Computed properties of BaMgPH (P63mc)

This crystal was derived from BaCaPH (P63mc) by replacing Ca by Mg.

How was it computed?
The geometry is from r2SCAN (our DFT code, 500 eV cutoff) under symmetry constraints. Single-point runs followed with the hybrid HSE06 (Quantum ESPRESSO). Values from PBEsol (our DFT code) follow a separate relaxation.

Computing times, on virtual CPUs of a shared AMD EPYC server
Method | k-points | One run
r2SCAN (our DFT code) | 6×6×3 | 23 s on 1 CPU
PBEsol (our DFT code) | 6×6×3 | 18 s on 1 CPU
TASK (VASP) | 6×6×3 | not given
mBJ (VASP) | 6×6×3 | not given
HSE06 (Quantum ESPRESSO) | 4×4×2 | not given
HISS (our DFT code) | 4×4×2 | 46 s on 1 CPU
One run is the wall time to compute the 8-atom cell from scratch, at fixed geometry with those k-points, plus any analysis of its bands, orbitals and charges, which differs between methods.

The formation energy's elemental references include orthorhombic P.

What does the calculation predict?
Property | Method and value
Band gap (eV) | r2SCAN gives 1.53, HSE06 gives 1.88, PBEsol gives 1.16
Formation energy (eV/atom) | r2SCAN gives −0.949, PBEsol gives −0.812
Volume per atom (Å³) | r2SCAN gives 23.15, PBEsol gives 22.38
Mean static permittivity | r2SCAN gives 12.0, PBEsol gives 13.0

In r2SCAN the gap is indirect; the valence edge is mainly P p; the conduction edge is mainly Ba d and Mg p. TASK in the program VASP disagrees on the band gap, giving 2.35 eV. Local-orbital rev-vdW-DF2 in the program CP2K has no result, as it failed a test of convergence. r2SCAN+D4 in our DFT code has no result, as its dispersion term jumps near this geometry.

What is known of its stability?
At 0 K, r2SCAN finds no imaginary vibration at the zone centre.

Where are the atoms?
data_BaMgPH
_symmetry_space_group_name_H-M 'P63mc'
_symmetry_Int_Tables_number 186
_cell_length_a 4.409
_cell_length_b 4.409
_cell_length_c 11.001
_cell_angle_alpha 90
_cell_angle_beta 90
_cell_angle_gamma 120
loop_
_atom_site_label
_atom_site_fract_x
_atom_site_fract_y
_atom_site_fract_z
H1 0 0 0.4269
P1 0.6667 0.3333 0.196
Mg1 0 0 0.2544
Ba1 0.3333 0.6667 0.0056